InGa3AlNAs4 (Cm)

InGa3AlNAs4 was modelled from Ga4AlPAs4 (Imm2; itself made from GaAs by substitution) by replacing 25% of the Ga by In in an ordered pattern, then replacing P by N.

Method
We optimised the atoms and lattice with plane-wave r2SCAN in VASP, keeping the symmetry. For comparison we relaxed it with PBEsol (VASP) and the machine-learned potential MACE-MPA-0.

Computing times, on virtual CPUs of a shared Intel Xeon server
Method | k-points | One run
r2SCAN (VASP) | 7×6×7 | 2.9 min on 8 CPUs
PBEsol (VASP) | 7×6×7 | 2.8 min on 4 CPUs
MACE-MPA-0 | n/a | under 1 s on 1 CPU
One run is the wall time to compute the 10-atom cell from scratch, at fixed geometry with those k-points, plus any analysis of its bands, orbitals and charges, which differs between methods.

The density of states is a broadened average over interpolated bands, and can be 20% or more from the value at the Fermi level itself.

Properties
Formation energy (eV/atom): r2SCAN gives −0.391, PBEsol gives −0.266, MACE-MPA-0 gives −0.280
Volume per atom (Å³): r2SCAN gives 20.73, PBEsol gives 20.59, MACE-MPA-0 gives 21.61
Bulk modulus (GPa): MACE-MPA-0 gives 69
Density of states at E_F (states/eV per atom): r2SCAN gives 0.02, PBEsol gives 0.05

It has no band gap in r2SCAN. The tight-binding model GFN1-xTB has no result, as it failed a test of convergence.

Stability
At 0 K, MACE-MPA-0 finds no imaginary vibration in a supercell of 80 atoms.

Structure
The crystal is monoclinic, Cm (No. 8), with a = 20.500 Å, b = 3.857 Å, c = 5.426 Å, β = 104.9°. Its sites are Al 2a (0.0020, 0, 0.081); N 2a (0.5004, 0, 0.248); In 2a (0.7983, 0, 0.771); Ga 2a (0.4210, 0, 0.401), 2a (0.5799, 0, 0.558), 2a (0.1978, 0, 0.172); As 2a (0.0910, 0, 0.842), 2a (0.6854, 0, 0.421), 2a (0.3087, 0, 0.089), 2a (0.9154, 0, 0.668).